Relaxed structures: Hf2GeSiO8

In Hf2GeSiO8, every Hf atom was replaced by Zr, W or Pb. Each began in the structure of Hf2GeSiO8, and the atoms and the lattice relaxed within its symmetry.

W2GeSiO8 (P3m1), held on the lattice of Hf2GeSiO8, relaxed in PBEsol (Quantum ESPRESSO):
{"group": "P3m1", "cell": {"a": 5.665, "c": 10.119}, "sites": [["Ge", "1b", "1/3", "2/3", 0.9535], ["O", "1a", 0, 0, 0.221], ["O", "1b", "1/3", "2/3", 0.771], ["O", "3d", 0.1593, 0.3186, 0.0059], ["O", "3d", 0.1667, 0.3334, 0.4961], ["Si", "1a", 0, 0, 0.0549], ["W", "1a", 0, 0, 0.4063], ["W", "1b", "1/3", "2/3", 0.5871]]}
